K3PSe3S (Cm)

This crystal was built from Li3SbS4 (I-42m) by replacing 75% of the S by Se in an ordered pattern, then replacing Sb by P, then replacing Li by K.

Method
Structure relaxed by r2SCAN in our DFT code. Also run on that structure: the hybrid HSE06 (our DFT code). Relaxed separately: PBEsol (our DFT code).

Computing times, on virtual CPUs of a shared AMD EPYC server
Method | k-points | One run
r2SCAN (our DFT code) | 5×5×6 | 2.5 min on 1 CPU
PBEsol (our DFT code) | 5×5×6 | 90 s on 1 CPU
r2SCAN (our DFT code, second run) | 5×5×6 | 71 s on 1 CPU
mBEEF (VASP) | 5×5×6 | not given
PBEsol0 (VASP) | 3×3×3 | not given
HSE06 (our DFT code) | 3×3×3 | 68 s on 1 CPU
HSE06+BSE (VASP) | 4×4×5 | not given
One run is the wall time to compute the 8-atom cell from scratch, at fixed geometry with those k-points, plus any analysis of its bands, orbitals and charges, which differs between methods. The time of a method with +BSE in its name includes its semilocal bands and screening, but not the run whose gap it borrows.

An atom moved by 1.2 Å as the cell relaxed, so its bonds may not be those that it was built with. The cell's proportions changed by 30% as it relaxed. The formation energy's elemental references include orthorhombic P and the S8 molecule.

Structure
The crystal is monoclinic (Cm). Its primitive cell in POSCAR format:
K3PSe3S
1.0
-3.9832 3.9535 5.3353
3.9535 -3.9832 5.3353
2.958 2.958 -5.3536
K Se S P
3 3 1 1
Direct
0.8512 0.8512 0.7975
0.2584 0.7505 0.6255
0.7505 0.2584 0.6255
0.3257 0.6594 0.1214
0.6594 0.3257 0.1214
0.8306 0.8306 0.2427
0.3108 0.3108 0.4949
0.5134 0.5134 0.9711

Stability
At 0 K, r2SCAN finds no imaginary vibration at the zone centre.

Properties
Property | Method and value
Band gap (eV) | r2SCAN gives 2.71, HSE06 gives 3.38, PBEsol gives 2.28
Formation energy (eV/atom) | r2SCAN gives −1.033, PBEsol gives −0.858
Volume per atom (Å³) | r2SCAN gives 31.16, PBEsol gives 29.95
Mean static permittivity | r2SCAN gives 8.3, PBEsol gives 9.1
Bulk modulus (GPa) | PBEsol gives 15
Harmonic-mean electron mass (m_e) | r2SCAN gives 1.593, PBEsol gives 1.034

In r2SCAN the valence edge is mainly Se p; the conduction edge is mainly Se p and P s. The machine-learned potential SevenNet-0 has no result, as it relaxes the crystal to another structure. Excitons were added by the Bethe-Salpeter equation (HSE06+BSE, in VASP), on r2SCAN bands moved rigidly to the gap of HSE06. In tests, such excitons' binding energies lay 10 to 90% above those of published calculations. The ions are held still. In a polar crystal their screening weakens the real binding, at times severalfold if it is well under 1 eV. In HSE06+BSE, the lowest direct exciton's binding energy is 1.34 eV. The binding energy counts from the smallest direct gap, and that exciton is dark or weak.